Crystal record: Ba4SiGe3N8 (P-4)

Ba4SiGe3N8 was modelled from CaSiN2 (I-42d) by replacing Ca by Ba, then replacing 75% of the Si by Ge in an ordered pattern.

How was it computed?
The geometry is from HSE06 (VASP, 520 eV cutoff) under symmetry constraints. Single-point runs followed with TASK (VASP). Values from r2SCAN (VASP) follow a separate relaxation.

Computing times, on virtual CPUs of a shared Intel Xeon server
Method | k-points | One run
HSE06 (VASP) | 2×2×2 | 6.8 min on 8 CPUs
r2SCAN (VASP) | 4×4×3 | 4.1 min on 2 CPUs
TASK (VASP) | 4×4×3 | 5.8 min on 1 CPU
r2SCAN50 (VASP) | 3×3×2 | 5.1 min on 16 CPUs
One run is the wall time to compute the 16-atom cell from scratch, at fixed geometry with those k-points, plus any analysis of its bands, orbitals and charges, which differs between methods. Semilocal runs correct the energies, forces and stresses of HSE06 (VASP) for a coarse k-mesh, and a single run's time leaves them out.

Optical values are for the mean permittivity over polarisations, from direct transitions, broadened by 0.1 eV or more, and lack excitons, local fields and phonons. They have a k-mesh of their own (6×6×6), which can leave them a few per cent off. For HSE06 they come from its own bands, often on a coarser mesh. The onset of absorption is not the band gap. In tests on known crystals, it was typically 23% too low in PBEsol and 8% too low in r2SCAN, but 9% too high with the hybrid HSE06. In tests on transparent crystals, the index at 589 nm was typically 11% too high in PBEsol and 6% too high in r2SCAN, and 3 or 4% off with the hybrid HSE06. TASK is a meta-GGA for band gaps, whose exchange depends strongly on the kinetic energy density, with LDA correlation. The HSE06 k-mesh is coarse, which can put its gap about 0.1 eV off.

Where are the atoms?
The crystal is tetragonal (P-4). Its primitive cell in extended XYZ format, in Å:
16
Lattice="-5.7128 0 0 0 -5.7128 0 0 0 7.5029" pbc="T T T"
N -3.57 -4.278 0.967
N -0.661 -1.381 4.635
N -4.278 -2.143 6.536
N -1.381 -5.052 2.868
N -5.052 -4.332 4.635
N -2.143 -1.435 0.967
N -4.332 -0.661 2.868
N -1.435 -3.57 6.536
Si 0 0 3.751
Ge -2.856 -2.856 0
Ge -2.856 0 1.918
Ge 0 -2.856 5.584
Ba 0 0 0
Ba -2.856 -2.856 3.751
Ba 0 -2.856 1.915
Ba -2.856 0 5.588

What is known of its stability?
Its HSE06 energy of mixing from BaSiN2 and BaGeN2 in the I-42d structure is +10 meV/atom.

What does the calculation predict?
Property | HSE06 | r2SCAN | TASK
Band gap (eV) | 3.62 | 2.85 | 3.62
Formation energy (eV/atom) | −0.690 | −0.818 | n/a
Volume per atom (Å³) | 15.30 | 15.45 | n/a
Onset of strong absorption (10 per μm), in eV | 4.42 | 3.65 | 4.46
Reflectance at 589 nm (%) | 15.7 | 18.8 | 15.2

In HSE06 the gap is indirect. r2SCAN50 typically makes a semiconductor's gap 2.2 eV too wide. The hybrid r2SCAN50 in the program VASP disagrees on the band gap, giving 6.39 eV.